Relaxed structures: SnGeO2

In SnGeO2, every Ge atom was replaced by Cu or Pb. Each began in the structure of SnGeO2, and the atoms and the lattice relaxed within its symmetry.

SnGeO2 (Cm), unstable to distortion according to a learned potential, relaxed in rev-vdW-DF2 (VASP):
{"group": "Cm", "cell": {"a": 4.879, "b": 4.704, "c": 11.593, "beta": 90.39}, "sites": [["Ge", "2a", 0.0528, 0, 0.0009], ["Ge", "2a", 0.0652, 0.5, 0.7283], ["O", "2a", 0.4347, 0, 0.0436], ["O", "2a", 0.446, 0.5, 0.6856], ["O", "2a", 0.4617, 0.5, 0.1661], ["O", "2a", 0.4691, 0, 0.5631], ["Sn", "2a", 0.0326, 0.5, 0.2231], ["Sn", "2a", 0.038, 0, 0.5061]]}

SnCuO2 (Cm), relaxed in rev-vdW-DF2 (VASP):
{"group": "Cm", "cell": {"a": 5.872, "b": 4.194, "c": 9.637, "beta": 95.89}, "sites": [["Cu", "2a", 0.3638, 0, 0.7746], ["Cu", "2a", 0.3872, 0.5, 0.9551], ["O", "2a", 0.3434, 0.5, 0.7545], ["O", "2a", 0.3736, 0, 0.9739], ["O", "2a", 0.3832, 0, 0.5819], ["O", "2a", 0.4746, 0.5, 0.1487], ["Sn", "2a", 0.2419, 0.5, 0.5296], ["Sn", "2a", 0.3493, 0, 0.1987]]}

SnPbO2 (Cm), unstable to distortion according to a learned potential, relaxed in rev-vdW-DF2 (VASP):
{"group": "Cm", "cell": {"a": 5.103, "b": 4.816, "c": 12.12, "beta": 90.05}, "sites": [["O", "2a", 0.4522, 0.5, 0.8172], ["O", "2a", 0.4595, 0, 0.4536], ["O", "2a", 0.4695, 0, 0.9471], ["O", "2a", 0.4762, 0.5, 0.3236], ["Pb", "2a", 0.0252, 0, 0.999], ["Pb", "2a", 0.0315, 0.5, 0.2718], ["Sn", "2a", 0.0393, 0.5, 0.771], ["Sn", "2a", 0.0465, 0, 0.4998]]}
